Relaxed structures: PtPdGe4

One point defect at a time was put into PtPdGe4: Ge vacancy (next to 1 Pd and 3 Pt); Ge-on-Pd antisite; Pd-on-Pt antisite. The perfect cell has 24 atoms. Its lattice was held, and the atoms relaxed.

PtPdGe4 (R-3m), relaxed in r2SCAN (VASP):
{"group": "R-3m", "cell": {"a": 4.256, "c": 20.792}, "sites": [["Ge", "6c", 0, 0, 0.1256], ["Ge", "6c", 0, 0, 0.3753], ["Pd", "3b", 0, 0, 0.5], ["Pt", "3a", 0, 0, 0]]}

PtPdGe4 (R-3m), relaxed in PBEsol (VASP):
{"group": "R-3m", "cell": {"a": 4.237, "c": 20.757}, "sites": [["Ge", "6c", 0, 0, 0.1256], ["Ge", "6c", 0, 0, 0.3755], ["Pd", "3b", 0, 0, 0.5], ["Pt", "3a", 0, 0, 0]]}

A neutral Ge vacancy (next to 1 Pd and 3 Pt) in PtPdGe4 (R-3m), 24-atom cell, relaxed in r2SCAN (VASP):
{"group": "R3m", "cell": {"a": 8.512, "c": 20.792}, "sites": [["Ge", "3a", 0, 0, 0.1257], ["Ge", "3a", 0, 0, 0.6238], ["Ge", "3a", 0, 0, 0.8745], ["Ge", "9b", 0.0011, 0.5005, 0.8739], ["Ge", "9b", 0.0102, 0.5051, 0.1224], ["Ge", "9b", 0.1681, 0.3361, 0.7089], ["Ge", "9b", 0.173, 0.3459, 0.9617], ["Pd", "3a", 0, 0, 0.5011], ["Pd", "9b", 0.0059, 0.5029, 0.501], ["Pt", "3a", 0, 0, 0.9972], ["Pt", "9b", 0.1711, 0.3421, 0.3327]]}

A neutral Ge vacancy (next to 1 Pd and 3 Pt) in PtPdGe4 (R-3m), 24-atom cell, relaxed in PBEsol (VASP):
{"group": "R3m", "cell": {"a": 8.474, "c": 20.757}, "sites": [["Ge", "3a", 0, 0, 0.1236], ["Ge", "3a", 0, 0, 0.3746], ["Ge", "3a", 0, 0, 0.6257], ["Ge", "9b", 0.0012, 0.5006, 0.3739], ["Ge", "9b", 0.0105, 0.5052, 0.6224], ["Ge", "9b", 0.168, 0.336, 0.2092], ["Ge", "9b", 0.1729, 0.3457, 0.4614], ["Pd", "3a", 0, 0, 0.0012], ["Pd", "9b", 0.0056, 0.5028, 0.0009], ["Pt", "3a", 0, 0, 0.4973], ["Pt", "9b", 0.1709, 0.3418, 0.8327]]}

A neutral Ge-on-Pd antisite in PtPdGe4 (R-3m), 24-atom cell, relaxed in r2SCAN (VASP):
{"group": "R-3m", "cell": {"a": 8.512, "c": 20.792}, "sites": [["Ge", "3a", 0, 0, 0], ["Ge", "6c", 0, 0, 0.1284], ["Ge", "6c", 0, 0, 0.3746], ["Ge", "18h", 0.0015, 0.5008, 0.1249], ["Ge", "18h", 0.0103, 0.5051, 0.3754], ["Pd", "9e", 0, 0.5, 0], ["Pt", "3b", 0, 0, 0.5], ["Pt", "9d", 0, 0.5, 0.5]]}

A neutral Ge-on-Pd antisite in PtPdGe4 (R-3m), 24-atom cell, relaxed in PBEsol (VASP):
{"group": "R-3m", "cell": {"a": 8.474, "c": 20.757}, "sites": [["Ge", "3a", 0, 0, 0], ["Ge", "6c", 0, 0, 0.1282], ["Ge", "6c", 0, 0, 0.3747], ["Ge", "18h", 0.0016, 0.5008, 0.1246], ["Ge", "18h", 0.0105, 0.5053, 0.3755], ["Pd", "9e", 0, 0.5, 0], ["Pt", "3b", 0, 0, 0.5], ["Pt", "9d", 0, 0.5, 0.5]]}

A neutral Pd-on-Pt antisite in PtPdGe4 (R-3m), 24-atom cell, relaxed in r2SCAN (VASP):
{"group": "R-3m", "cell": {"a": 8.512, "c": 20.792}, "sites": [["Ge", "6c", 0, 0, 0.1254], ["Ge", "6c", 0, 0, 0.3751], ["Ge", "18h", 0.0004, 0.5002, 0.8744], ["Ge", "18h", 0.0007, 0.5004, 0.6248], ["Pd", "3a", 0, 0, 0], ["Pd", "3b", 0, 0, 0.5], ["Pd", "9d", 0, 0.5, 0.5], ["Pt", "9e", 0, 0.5, 0]]}

A neutral Pd-on-Pt antisite in PtPdGe4 (R-3m), 24-atom cell, relaxed in PBEsol (VASP):
{"group": "R-3m", "cell": {"a": 8.474, "c": 20.757}, "sites": [["Ge", "6c", 0, 0, 0.1252], ["Ge", "6c", 0, 0, 0.3753], ["Ge", "18h", 0.0004, 0.5002, 0.8745], ["Ge", "18h", 0.001, 0.5005, 0.6246], ["Pd", "3a", 0, 0, 0], ["Pd", "3b", 0, 0, 0.5], ["Pd", "9d", 0, 0.5, 0.5], ["Pt", "9e", 0, 0.5, 0]]}
